Relaxed structures: ZnAl2S4

In a sheet of ZnAl2S4, every Al atom was replaced by Sc or Lu. Each began in the structure of ZnAl2S4, and the atoms and the in-plane lattice relaxed within its symmetry.

A sheet of ZnAl2S4, relaxed in PBE (GPAW):
7
Lattice="-3.6836 0 0 1.8418 -3.1901 0 0 0 21.9252" pbc="T T F"
S 0 -2.127 6.548
Al 0 0 7.507
S 0 0 9.714
Al 0 -2.127 11.176
S -1.842 -1.063 12.277
Zn -1.842 -1.063 15.13
S 0 -2.127 15.745

A sheet of ZnSc2S4, unstable to distortion according to a learned potential, relaxed in PBE (GPAW):
7
Lattice="-3.8799 0 0 1.94 -3.3601 0 0 0 22.6214" pbc="T T F"
S 0 -2.24 6.46
Sc 0 0 7.486
S 0 0 9.859
Sc 0 -2.24 11.417
S -1.94 -1.12 12.572
Zn -1.94 -1.12 15.587
S 0 -2.24 15.917

A sheet of ZnLu2S4, unstable to distortion according to a learned potential, relaxed in PBE (GPAW):
7
Lattice="-3.9883 0 0 1.9942 -3.454 0 0 0 22.94" pbc="T T F"
S 0 -2.303 6.333
Lu 0 0 7.441
S 0 0 9.899
Lu 0 -2.303 11.564
S -1.994 -1.151 12.754
Zn -1.994 -1.151 16.17
S 0 -2.303 16.255

A sheet of ZnSc2S4, held on the lattice of ZnAl2S4, relaxed in PBE (GPAW):
7
Lattice="-3.6835 0 0 1.8418 -3.19 0 0 0 21.9252" pbc="T T F"
S 0 -2.127 6.117
Sc 0 0 7.282
S 0 0 9.7
Sc 0 -2.127 11.267
S -1.842 -1.063 12.588
Zn -1.842 -1.063 15.206
S 0 -2.127 15.936
